Relaxed structures: Cd7S2Se3Te2

In Cd7S2Se3Te2, every Cd atom was replaced by Zn or Hg. Each began in the structure of Cd7S2Se3Te2, and the atoms and the lattice relaxed within its symmetry.

Cd7S2Se3Te2 (R3m), relaxed in PBEsol:
{"group": "R3m", "cell": {"a": 4.326, "c": 74.424}, "sites": [["Cd", "3a", 0, 0, 0.1434], ["Cd", "3a", 0, 0, 0.2863], ["Cd", "3a", 0, 0, 0.4236], ["Cd", "3a", 0, 0, 0.5767], ["Cd", "3a", 0, 0, 0.7136], ["Cd", "3a", 0, 0, 0.8569], ["Cd", "3a", 0, 0, 0], ["S", "3a", 0, 0, 0.6104], ["S", "3a", 0, 0, 0.7476], ["Se", "3a", 0, 0, 0.0354], ["Se", "3a", 0, 0, 0.1786], ["Se", "3a", 0, 0, 0.3218], ["Te", "3a", 0, 0, 0.4613], ["Te", "3a", 0, 0, 0.8945]]}

Zn7S2Se3Te2 (R3m), relaxed in PBEsol:
{"group": "R3m", "cell": {"a": 4.019, "c": 68.949}, "sites": [["S", "3a", 0, 0, 0.2527], ["S", "3a", 0, 0, 0.3897], ["Se", "3a", 0, 0, 0.6782], ["Se", "3a", 0, 0, 0.8214], ["Se", "3a", 0, 0, 0.9647], ["Te", "3a", 0, 0, 0.1053], ["Te", "3a", 0, 0, 0.5385], ["Zn", "3a", 0, 0, 0], ["Zn", "3a", 0, 0, 0.1432], ["Zn", "3a", 0, 0, 0.2864], ["Zn", "3a", 0, 0, 0.4232], ["Zn", "3a", 0, 0, 0.5765], ["Zn", "3a", 0, 0, 0.7137], ["Zn", "3a", 0, 0, 0.8565]]}

Hg7S2Se3Te2 (R3m), relaxed in PBEsol:
{"group": "R3m", "cell": {"a": 4.357, "c": 75.001}, "sites": [["Hg", "3a", 0, 0, 0.1435], ["Hg", "3a", 0, 0, 0.2862], ["Hg", "3a", 0, 0, 0.4238], ["Hg", "3a", 0, 0, 0.5765], ["Hg", "3a", 0, 0, 0.7137], ["Hg", "3a", 0, 0, 0.8571], ["Hg", "3a", 0, 0, 0], ["S", "3a", 0, 0, 0.6101], ["S", "3a", 0, 0, 0.7477], ["Se", "3a", 0, 0, 0.0353], ["Se", "3a", 0, 0, 0.1785], ["Se", "3a", 0, 0, 0.3217], ["Te", "3a", 0, 0, 0.4615], ["Te", "3a", 0, 0, 0.8944]]}

Hg7S2Se3Te2 (R3m), held on the lattice of Cd7S2Se3Te2, relaxed in r2SCAN:
{"group": "R3m", "cell": {"a": 4.369, "c": 75.059}, "sites": [["Hg", "3a", 0, 0, 0.0001], ["Hg", "3a", 0, 0, 0.1429], ["Hg", "3a", 0, 0, 0.2865], ["Hg", "3a", 0, 0, 0.4234], ["Hg", "3a", 0, 0, 0.5762], ["Hg", "3a", 0, 0, 0.7138], ["Hg", "3a", 0, 0, 0.8566], ["S", "3a", 0, 0, 0.2523], ["S", "3a", 0, 0, 0.3898], ["Se", "3a", 0, 0, 0.6783], ["Se", "3a", 0, 0, 0.8215], ["Se", "3a", 0, 0, 0.9646], ["Te", "3a", 0, 0, 0.1055], ["Te", "3a", 0, 0, 0.5385]]}

Hg7S2Se3Te2 (R3m), held on the lattice of Cd7S2Se3Te2, relaxed in PBEsol:
{"group": "R3m", "cell": {"a": 4.326, "c": 74.423}, "sites": [["Hg", "3a", 0, 0, 0.1435], ["Hg", "3a", 0, 0, 0.2861], ["Hg", "3a", 0, 0, 0.4237], ["Hg", "3a", 0, 0, 0.5766], ["Hg", "3a", 0, 0, 0.7136], ["Hg", "3a", 0, 0, 0.8571], ["Hg", "3a", 0, 0, 0.9999], ["S", "3a", 0, 0, 0.6103], ["S", "3a", 0, 0, 0.7478], ["Se", "3a", 0, 0, 0.0354], ["Se", "3a", 0, 0, 0.1785], ["Se", "3a", 0, 0, 0.3217], ["Te", "3a", 0, 0, 0.4614], ["Te", "3a", 0, 0, 0.8944]]}
